Relaxed structures: Ag8In2Sn

Films of Ag8In2Sn were cut with (001), (100) or (110) faces. Each has the bulk's composition, and bare surfaces. Indices refer to the conventional cell of the ordered crystal (C2/m). The in-plane lattice was held at the bulk's, and all atoms relaxed.

Ag8In2Sn (C2/m), relaxed in PBEsol:
{"group": "C2/m", "cell": {"a": 14.969, "b": 4.181, "c": 6.603, "beta": 105.91}, "sites": [["Ag", "4i", 0.0429, 0.5, 0.7249], ["Ag", "4i", 0.0897, 0, 0.4541], ["Ag", "4i", 0.1394, 0.5, 0.1871], ["Ag", "4i", 0.1802, 0, 0.9119], ["In", "4i", 0.2215, 0.5, 0.6473], ["Sn", "2a", 0, 0, 0]]}

Ag8In2Sn (C2/m), relaxed in r2SCAN+D3(BJ):
{"group": "C2/m", "cell": {"a": 15.022, "b": 4.195, "c": 6.618, "beta": 105.68}, "sites": [["Ag", "4i", 0.0434, 0.5, 0.7248], ["Ag", "4i", 0.0896, 0, 0.4539], ["Ag", "4i", 0.1392, 0.5, 0.1873], ["Ag", "4i", 0.1805, 0, 0.9125], ["In", "4i", 0.2217, 0.5, 0.6459], ["Sn", "2a", 0, 0, 0]]}

The (001) surface of Ag8In2Sn (C2/m), 12.7 Å film, relaxed in r2SCAN:
22
Lattice="4.229 0 0 -2.1145 7.5746 0 0 0 25.0892" pbc="T T F"
Ag 2.115 4.693 6.656
In 2.115 1.775 6.94
Ag 0 6.524 7.562
Ag 0 3.552 8.099
Ag 0 0.727 8.676
Sn 2.115 5.455 9.373
Ag 2.115 2.552 9.875
Ag 0 7.259 10.511
Ag 0 4.362 11.118
In 0 1.488 11.552
Ag 2.115 6.093 12.281
Ag 2.115 3.188 12.808
In 2.115 0.218 13.537
Ag 0 4.919 13.972
Ag 0 2.022 14.578
Ag 2.115 6.729 15.214
Sn 2.115 3.826 15.717
Ag 2.115 0.979 16.414
Ag 0 5.729 16.991
Ag 0 2.757 17.527
In 2.115 7.506 18.15
Ag 2.115 4.588 18.433

The (001) surface of Ag8In2Sn (C2/m), 12.7 Å film, relaxed in PBEsol:
22
Lattice="4.182 0 0 -2.091 7.4827 0 0 0 25.0892" pbc="T T F"
Ag 2.091 4.68 6.722
In 2.091 1.785 7.012
Ag 0 6.465 7.615
Ag 0 3.54 8.155
Ag 0 0.725 8.71
Sn 2.091 5.402 9.42
Ag 2.091 2.534 9.903
Ag 0 7.175 10.541
Ag 0 4.314 11.131
In 0 1.475 11.551
Ag 2.091 6.025 12.291
Ag 2.091 3.144 12.799
In 2.091 0.211 13.538
Ag 0 4.854 13.958
Ag 0 1.993 14.549
Ag 2.091 6.634 15.186
Sn 2.091 3.766 15.669
Ag 2.091 0.961 16.379
Ag 0 5.628 16.935
Ag 0 2.704 17.474
In 2.091 7.383 18.077
Ag 2.091 4.489 18.367

The (001) surface of Ag8In2Sn (C2/m), 12.7 Å film, relaxed in r2SCAN+D3(BJ):
22
Lattice="4.194 0 0 -2.097 7.5108 0 0 0 25.0892" pbc="T T F"
Ag 2.097 4.685 6.659
In 2.097 1.781 6.943
Ag 0 6.494 7.578
Ag 0 3.544 8.123
Ag 0 0.732 8.7
Sn 2.097 5.411 9.387
Ag 2.097 2.532 9.887
Ag 0 7.196 10.527
Ag 0 4.321 11.124
In 0 1.475 11.564
Ag 2.097 6.043 12.283
Ag 2.097 3.159 12.807
In 2.097 0.217 13.525
Ag 0 4.881 13.965
Ag 0 2.007 14.562
Ag 2.097 6.671 15.202
Sn 2.097 3.791 15.702
Ag 2.097 0.96 16.389
Ag 0 5.658 16.966
Ag 0 2.709 17.512
In 2.097 7.422 18.146
Ag 2.097 4.518 18.43

The (100) surface of Ag8In2Sn (C2/m), 14.3 Å film, relaxed in r2SCAN:
22
Lattice="6.67 0 0 0 4.229 0 0 0 26.4327" pbc="T T F"
In 1.271 0 6.427
Ag 6.013 2.115 7.093
Ag 3.964 0 7.525
Ag 1.965 2.115 8.276
Ag 6.532 0 8.998
Sn 4.492 2.115 9.577
Ag 2.479 0 10.219
Ag 0.503 2.115 10.852
Ag 5.127 0 11.591
Ag 3.106 2.115 12.225
In 1.161 0 12.802
In 5.638 2.115 13.63
Ag 3.693 0 14.208
Ag 1.672 2.115 14.842
Ag 6.296 0 15.581
Ag 4.32 2.115 16.214
Sn 2.307 0 16.856
Ag 0.267 2.115 17.434
Ag 4.833 0 18.156
Ag 2.834 2.115 18.907
Ag 0.786 0 19.34
In 5.528 2.115 20.006

The (100) surface of Ag8In2Sn (C2/m), 14.3 Å film, relaxed in PBEsol:
22
Lattice="6.6045 0 0 0 4.182 0 0 0 26.4327" pbc="T T F"
In 1.248 0 6.508
Ag 5.938 2.091 7.161
Ag 3.915 0 7.604
Ag 1.939 2.091 8.338
Ag 6.47 0 9.057
Sn 4.45 2.091 9.613
Ag 2.457 0 10.254
Ag 0.487 2.091 10.89
Ag 5.076 0 11.616
Ag 3.077 2.091 12.23
In 1.156 0 12.804
In 5.576 2.091 13.629
Ag 3.655 0 14.202
Ag 1.656 2.091 14.817
Ag 6.245 0 15.543
Ag 4.275 2.091 16.179
Sn 2.282 0 16.819
Ag 0.262 2.091 17.376
Ag 4.793 0 18.095
Ag 2.817 2.091 18.828
Ag 0.794 0 19.271
In 5.484 2.091 19.924

The (100) surface of Ag8In2Sn (C2/m), 14.3 Å film, relaxed in r2SCAN+D3(BJ):
22
Lattice="6.6191 0 0 0 4.194 0 0 0 26.4327" pbc="T T F"
In 1.235 0 6.427
Ag 5.929 2.097 7.1
Ag 3.902 0 7.545
Ag 1.921 2.097 8.304
Ag 6.472 0 9.016
Sn 4.446 2.097 9.589
Ag 2.449 0 10.239
Ag 0.48 2.097 10.88
Ag 5.082 0 11.601
Ag 3.082 2.097 12.225
In 1.15 0 12.81
In 5.596 2.097 13.623
Ag 3.665 0 14.207
Ag 1.664 2.097 14.832
Ag 6.266 0 15.552
Ag 4.298 2.097 16.194
Sn 2.301 0 16.844
Ag 0.275 2.097 17.417
Ag 4.825 0 18.129
Ag 2.845 2.097 18.887
Ag 0.818 0 19.333
In 5.511 2.097 20.006

The (110) surface of Ag8In2Sn (C2/m), 8.1 Å film, relaxed in r2SCAN:
22
Lattice="6.67 0.0585 0 -2.1148 7.5751 0 0 0 20.7395" pbc="T T F"
Ag 4.678 0.126 6.768
In 3.319 2.63 7.129
Ag 0.677 1.346 7.174
Ag -0.748 3.776 7.768
Ag 1.913 5.033 7.907
Sn 4.596 6.274 8.014
Ag 0.49 7.4 8.594
Ag 5.239 1.42 9.139
In 1.259 2.775 9.588
Ag 3.927 3.917 10.005
Ag -0.169 5.163 10.36
Ag 2.577 6.385 10.379
Ag 0.596 0.055 10.735
In 3.264 1.198 11.152
Ag 5.955 2.611 11.6
Ag 1.918 4.148 12.145
Sn 4.483 5.333 12.725
Ag 0.496 6.515 12.832
Ag 5.272 0.197 12.971
In 1.204 1.343 13.61
Ag 3.846 2.627 13.565
Ag -0.154 3.847 13.972

The (110) surface of Ag8In2Sn (C2/m), 8.1 Å film, relaxed in PBEsol:
22
Lattice="6.6045 0.0462 0 -2.1073 7.4784 0 0 0 20.7395" pbc="T T F"
Ag 4.635 0.099 6.801
Ag 0.658 1.324 7.181
In 3.28 2.58 7.16
Ag -0.752 3.718 7.781
Ag 1.869 4.964 7.953
Sn 4.536 6.181 8.078
Ag 0.473 7.336 8.621
Ag 5.192 1.377 9.152
In 1.231 2.715 9.585
Ag 3.879 3.857 9.985
Ag -0.164 5.097 10.335
Ag 2.529 6.294 10.405
Ag 0.593 0.055 10.754
In 3.241 1.197 11.155
Ag 5.885 2.582 11.587
Ag 1.892 4.055 12.118
Sn 4.434 5.255 12.662
Ag 0.496 6.426 12.786
Ag 5.225 0.195 12.958
In 1.193 1.333 13.579
Ag 3.814 2.588 13.558
Ag -0.162 3.813 13.939

The (110) surface of Ag8In2Sn (C2/m), 8.1 Å film, relaxed in r2SCAN+D3(BJ):
22
Lattice="6.6192 0.0586 0 -2.0981 7.5111 0 0 0 20.7395" pbc="T T F"
Ag 4.619 0.134 6.762
Ag 0.666 1.335 7.136
In 3.282 2.635 7.109
Ag -0.747 3.741 7.744
Ag 1.874 5.014 7.929
Sn 4.555 6.227 8.022
Ag 0.481 7.391 8.626
Ag 5.204 1.399 9.141
In 1.245 2.725 9.564
Ag 3.897 3.89 9.978
Ag -0.158 5.116 10.333
Ag 2.549 6.335 10.407
Ag 0.592 0.05 10.762
In 3.244 1.215 11.176
Ag 5.904 2.599 11.599
Ag 1.91 4.06 12.113
Sn 4.456 5.282 12.717
Ag 0.518 6.437 12.811
Ag 5.237 0.198 12.996
In 1.207 1.304 13.631
Ag 3.823 2.605 13.604
Ag -0.13 3.806 13.977
